Trigonal In2GaN2As from first principles

In2GaN2As was modelled from In2GaN2P (P3m1; itself made from InN by substitution) by replacing P by As.

How was it computed?
Structure relaxed by PBE in the program VASP. Relaxed separately: the machine-learned potential PET-OMat-S.

Computing times, on virtual CPUs of a shared server
Method | k-points | One run
PBE (VASP) | 9×9×2 | 3.5 min on 2 CPUs
PET-OMat-S | n/a | under 1 s on 1 CPU
One run is the wall time to compute the 12-atom cell from scratch, at fixed geometry with those k-points, plus any analysis of its bands, orbitals and charges, which differs between methods.

What does the calculation predict?
Method | Formation energy (eV/atom) | Volume per atom (Å³) | Bulk modulus (GPa)
PBE | 0.058 | 18.35 | n/a
PET-OMat-S | 0.019 | 18.32 | 86

It has no band gap in PBE.

What is known of its stability?
At 0 K, PET-OMat-S finds no imaginary vibration in a supercell of 48 atoms. In PBE it is unstable against its elements.

Where are the atoms?
The crystal is trigonal (P3m1). Its primitive cell in POSCAR format:
In2GaN2As
1.0
3.7088 0 0
-1.8544 3.2119 0
0 0 18.4898
N As Ga In
4 2 2 4
Direct
0 0 0.2891
0.6667 0.3333 0.1558
0 0 0.5952
0.6667 0.3333 0.4419
0 0 0.9925
0.6667 0.3333 0.7753
0 0 0.1836
0.6667 0.3333 0.0495
0 0 0.4752
0.6667 0.3333 0.3227
0 0 0.8511
0.6667 0.3333 0.6279